Relaxed structures: ScTaO4

A uniaxial stress strained ScTaO4 along [100]. Positive strain is tensile. The atoms and the rest of the lattice relaxed, so that the only stress is the imposed one.

ScTaO4 (I-4m2), relaxed in AM05 (SIESTA):
{"group": "I-4m2", "cell": {"a": 3.922, "c": 10.23}, "sites": [["O", "4e", 0, 0, 0.1924], ["O", "4f", 0, 0.5, 0.5316], ["Sc", "2d", 0, 0.5, 0.75], ["Ta", "2a", 0, 0, 0]]}

ScTaO4 (I-4m2), -3% uniaxial strain along [100], relaxed in r2SCAN (VASP):
{"group": "Imm2", "cell": {"a": 3.815, "b": 3.94, "c": 10.487}, "sites": [["O", "2a", 0, 0, 0.1898], ["O", "2a", 0, 0, 0.811], ["O", "2b", 0, 0.5, 0.0337], ["O", "2b", 0, 0.5, 0.466], ["Sc", "2b", 0, 0.5, 0.2473], ["Ta", "2a", 0, 0, 0.0023]]}

ScTaO4 (I-4m2), -3% uniaxial strain along [100], relaxed in PBEsol (VASP):
{"group": "Imm2", "cell": {"a": 3.807, "b": 3.931, "c": 10.434}, "sites": [["O", "2a", 0, 0, 0.0339], ["O", "2a", 0, 0, 0.4655], ["O", "2b", 0, 0.5, 0.1907], ["O", "2b", 0, 0.5, 0.8103], ["Sc", "2a", 0, 0, 0.2472], ["Ta", "2b", 0, 0.5, 0.0024]]}

ScTaO4 (I-4m2), -3% uniaxial strain along [100], relaxed in AM05 (SIESTA):
{"group": "Imm2", "cell": {"a": 3.804, "b": 3.928, "c": 10.447}, "sites": [["O", "2a", 0, 0, 0.0339], ["O", "2a", 0, 0, 0.4658], ["O", "2b", 0, 0.5, 0.19], ["O", "2b", 0, 0.5, 0.8108], ["Sc", "2a", 0, 0, 0.2471], ["Ta", "2b", 0, 0.5, 0.0024]]}

ScTaO4 (I-4m2), -1.5% uniaxial strain along [100], relaxed in r2SCAN (VASP):
{"group": "Imm2", "cell": {"a": 3.874, "b": 3.937, "c": 10.374}, "sites": [["O", "2a", 0, 0, 0.0325], ["O", "2a", 0, 0, 0.4674], ["O", "2b", 0, 0.5, 0.191], ["O", "2b", 0, 0.5, 0.8094], ["Sc", "2a", 0, 0, 0.2486], ["Ta", "2b", 0, 0.5, 0.0011]]}

ScTaO4 (I-4m2), -1.5% uniaxial strain along [100], relaxed in PBEsol (VASP):
{"group": "Imm2", "cell": {"a": 3.866, "b": 3.928, "c": 10.319}, "sites": [["O", "2a", 0, 0, 0.1919], ["O", "2a", 0, 0, 0.8085], ["O", "2b", 0, 0.5, 0.0327], ["O", "2b", 0, 0.5, 0.4671], ["Sc", "2b", 0, 0.5, 0.2486], ["Ta", "2a", 0, 0, 0.0011]]}

ScTaO4 (I-4m2), -1.5% uniaxial strain along [100], relaxed in AM05 (SIESTA):
{"group": "Imm2", "cell": {"a": 3.863, "b": 3.925, "c": 10.336}, "sites": [["O", "2a", 0, 0, 0.0327], ["O", "2a", 0, 0, 0.4673], ["O", "2b", 0, 0.5, 0.1912], ["O", "2b", 0, 0.5, 0.8092], ["Sc", "2a", 0, 0, 0.2485], ["Ta", "2b", 0, 0.5, 0.0012]]}

ScTaO4 (I-4m2), +1.5% uniaxial strain along [100], relaxed in r2SCAN (VASP):
{"group": "Imm2", "cell": {"a": 3.929, "b": 3.992, "c": 10.19}, "sites": [["O", "2a", 0, 0, 0.0307], ["O", "2a", 0, 0, 0.4695], ["O", "2b", 0, 0.5, 0.1934], ["O", "2b", 0, 0.5, 0.8068], ["Sc", "2a", 0, 0, 0.2486], ["Ta", "2b", 0, 0.5, 0.0009]]}

ScTaO4 (I-4m2), +1.5% uniaxial strain along [100], relaxed in PBEsol (VASP):
{"group": "Imm2", "cell": {"a": 3.921, "b": 3.984, "c": 10.131}, "sites": [["O", "2a", 0, 0, 0.1945], ["O", "2a", 0, 0, 0.8059], ["O", "2b", 0, 0.5, 0.0307], ["O", "2b", 0, 0.5, 0.4694], ["Sc", "2b", 0, 0.5, 0.2485], ["Ta", "2a", 0, 0, 0.001]]}

ScTaO4 (I-4m2), +1.5% uniaxial strain along [100], relaxed in AM05 (SIESTA):
{"group": "Imm2", "cell": {"a": 3.917, "b": 3.98, "c": 10.147}, "sites": [["O", "2a", 0, 0, 0.1937], ["O", "2a", 0, 0, 0.8066], ["O", "2b", 0, 0.5, 0.0309], ["O", "2b", 0, 0.5, 0.4694], ["Sc", "2b", 0, 0.5, 0.2484], ["Ta", "2a", 0, 0, 0.001]]}

ScTaO4 (I-4m2), +3% uniaxial strain along [100], relaxed in r2SCAN (VASP):
{"group": "Imm2", "cell": {"a": 3.924, "b": 4.051, "c": 10.117}, "sites": [["O", "2a", 0, 0, 0.0303], ["O", "2a", 0, 0, 0.4703], ["O", "2b", 0, 0.5, 0.1946], ["O", "2b", 0, 0.5, 0.8059], ["Sc", "2a", 0, 0, 0.2471], ["Ta", "2b", 0, 0.5, 0.0018]]}

ScTaO4 (I-4m2), +3% uniaxial strain along [100], relaxed in PBEsol (VASP):
{"group": "Imm2", "cell": {"a": 3.916, "b": 4.042, "c": 10.058}, "sites": [["O", "2a", 0, 0, 0.0302], ["O", "2a", 0, 0, 0.4702], ["O", "2b", 0, 0.5, 0.1957], ["O", "2b", 0, 0.5, 0.8049], ["Sc", "2a", 0, 0, 0.2471], ["Ta", "2b", 0, 0.5, 0.0018]]}

ScTaO4 (I-4m2), +3% uniaxial strain along [100], relaxed in AM05 (SIESTA):
{"group": "Imm2", "cell": {"a": 3.912, "b": 4.039, "c": 10.075}, "sites": [["O", "2a", 0, 0, 0.1949], ["O", "2a", 0, 0, 0.8056], ["O", "2b", 0, 0.5, 0.0305], ["O", "2b", 0, 0.5, 0.4703], ["Sc", "2b", 0, 0.5, 0.2469], ["Ta", "2a", 0, 0, 0.0018]]}

ScTaO4 (I-4m2), +3% uniaxial strain along [100], other dimensions held, relaxed in r2SCAN (VASP):
{"group": "Imm2", "cell": {"a": 3.933, "b": 4.051, "c": 10.276}, "sites": [["O", "2a", 0, 0, 0.1922], ["O", "2a", 0, 0, 0.808], ["O", "2b", 0, 0.5, 0.0314], ["O", "2b", 0, 0.5, 0.4695], ["Sc", "2b", 0, 0.5, 0.2472], ["Ta", "2a", 0, 0, 0.0016]]}

ScTaO4 (I-4m2), +3% uniaxial strain along [100], other dimensions held, relaxed in PBEsol (VASP):
{"group": "Imm2", "cell": {"a": 3.925, "b": 4.042, "c": 10.218}, "sites": [["O", "2a", 0, 0, 0.1933], ["O", "2a", 0, 0, 0.8071], ["O", "2b", 0, 0.5, 0.0314], ["O", "2b", 0, 0.5, 0.4693], ["Sc", "2b", 0, 0.5, 0.2472], ["Ta", "2a", 0, 0, 0.0017]]}

ScTaO4 (I-4m2), +3% uniaxial strain along [100], other dimensions held, relaxed in AM05 (SIESTA):
{"group": "Imm2", "cell": {"a": 3.922, "b": 4.039, "c": 10.231}, "sites": [["O", "2a", 0, 0, 0.0315], ["O", "2a", 0, 0, 0.4695], ["O", "2b", 0, 0.5, 0.1925], ["O", "2b", 0, 0.5, 0.8077], ["Sc", "2a", 0, 0, 0.247], ["Ta", "2b", 0, 0.5, 0.0017]]}
